Relaxed structures: NiAl3

Biaxial strain was applied to NiAl3 in the (0001) plane. Positive strain is tensile. The atoms and the rest of the lattice relaxed, so that the only stress is the imposed one.

NiAl3 (R-3m), -1.5% biaxial strain in the (0001) plane, relaxed in PBEsol (VASP):
{"group": "R-3m", "cell": {"a": 2.774, "c": 25.075}, "sites": [["Al", "3b", 0, 0, 0.5], ["Al", "6c", 0, 0, 0.2597], ["Ni", "3a", 0, 0, 0]]}

NiAl3 (R-3m), -0.75% biaxial strain in the (0001) plane, relaxed in PBEsol (VASP) (doubtful):
{"group": "R-3m", "cell": {"a": 2.795, "c": 24.948}, "sites": [["Al", "3b", 0, 0, 0.5], ["Al", "6c", 0, 0, 0.2598], ["Ni", "3a", 0, 0, 0]]}

NiAl3 (R-3m), +0.75% biaxial strain in the (0001) plane, relaxed in PBEsol (VASP):
{"group": "R-3m", "cell": {"a": 2.837, "c": 24.667}, "sites": [["Al", "3b", 0, 0, 0.5], ["Al", "6c", 0, 0, 0.2599], ["Ni", "3a", 0, 0, 0]]}

NiAl3 (R-3m), +1.5% biaxial strain in the (0001) plane, relaxed in PBEsol (VASP):
{"group": "R-3m", "cell": {"a": 2.858, "c": 24.525}, "sites": [["Al", "3b", 0, 0, 0.5], ["Al", "6c", 0, 0, 0.2599], ["Ni", "3a", 0, 0, 0]]}

NiAl3 (R-3m), +1.5% biaxial strain in the (0001) plane, other dimensions held, relaxed in PBEsol (VASP):
{"group": "R-3m", "cell": {"a": 2.858, "c": 24.814}, "sites": [["Al", "3b", 0, 0, 0.5], ["Al", "6c", 0, 0, 0.2602], ["Ni", "3a", 0, 0, 0]]}
